Computed properties of BiVF6 (R-3)

BiVF6 was derived from BiCrF6 (R-3) by replacing Cr by V. Relaxed with PBEsol (VASP) in place of PBEsol (ABINIT), this cell has proportions that differ by 2%, so its geometry is uncertain.

How was it computed?
HSE06: hybrid DFT (VASP), gave the structure
r2SCAN: meta-GGA DFT (VASP), relaxed for itself
PBEsol+SOC: plane-wave DFT (VASP), at the HSE06 geometry
LDA+U: plane-wave DFT (GPAW; U = 3.7 eV on Cr 3d, U = 3.25 eV on V 3d), at the HSE06 geometry

Computing times, on virtual CPUs of a shared Intel Xeon server
Method | k-points | One run
HSE06 (VASP) | 3×3×3 | not given
r2SCAN (VASP) | 8×8×8 | not given
PBEsol+SOC (VASP) | 8×8×8 | not given
LDA+U (GPAW) | 8×8×8 | 4.4 min on 6 CPUs
TASK (VASP) | 8×8×8 | not given
PBEsol+DMFT (w2dynamics) | 8×8×8 | not given
One run is the wall time to compute the 8-atom cell from scratch, at fixed geometry with those k-points, plus any analysis of its bands, orbitals and charges, which differs between methods. Semilocal runs correct the energies, forces and stresses of HSE06 (VASP) for a coarse k-mesh, and a single run's time leaves them out. DMFT's k-points and times are for primitive cells, which can have fewer atoms, and one run covers its bands and all the iterations of its loop.

The HSE06 k-mesh is coarse, which can put its gap about 0.05 eV off. The density of states is a broadened average over interpolated bands, and can be 20% or more from the value at the Fermi level itself. The spins were started parallel, and another order may lie lower.

Where are the atoms?
{"space_group": "R-3 (No. 148, hexagonal axes)", "abc_angstrom": [5.736, 5.736, 14.545], "angles": [90, 90, 120], "sites": [["F", "18f", 0.0282, 0.4326, 0.244], ["V", "3b", 0, 0, 0.5], ["Bi", "3a", 0, 0, 0]]}

What does the calculation predict?
Property | HSE06 | r2SCAN | PBEsol+SOC | LDA+U
Band gap (eV) | 3.57 | 0.97 | 0.00 | 2.71
Formation energy (eV/atom) | −2.918 | −2.903 | n/a | n/a
Spin moment per atom (μB) | 0.25 | 0.25 | 0.25 | 0.25
Volume per atom (Å³) | 17.27 | 14.93 | n/a | n/a
Density of states at E_F (states/eV per atom) | n/a | n/a | 0.95 | n/a

In VASP, PBEsol gives a volume per atom of 15.43 Å³ (while in ABINIT it gives 15.84 Å³). Dynamical mean-field theory (PBEsol+DMFT in w2dynamics; U = 5.8 eV and J = 0.64 eV on V d; a static U of 12 eV on F p) describes the paramagnet at 600 K. Such results depend on U and J. The paramagnet is an insulator, but the Monte Carlo doesn't settle the size of its gap. It has unscreened d moments of up to 2.0 μB.

What is known of its stability?
At 0 K, the machine-learned potential SevenNet-l3i5 finds no imaginary vibration in a supercell of 64 atoms.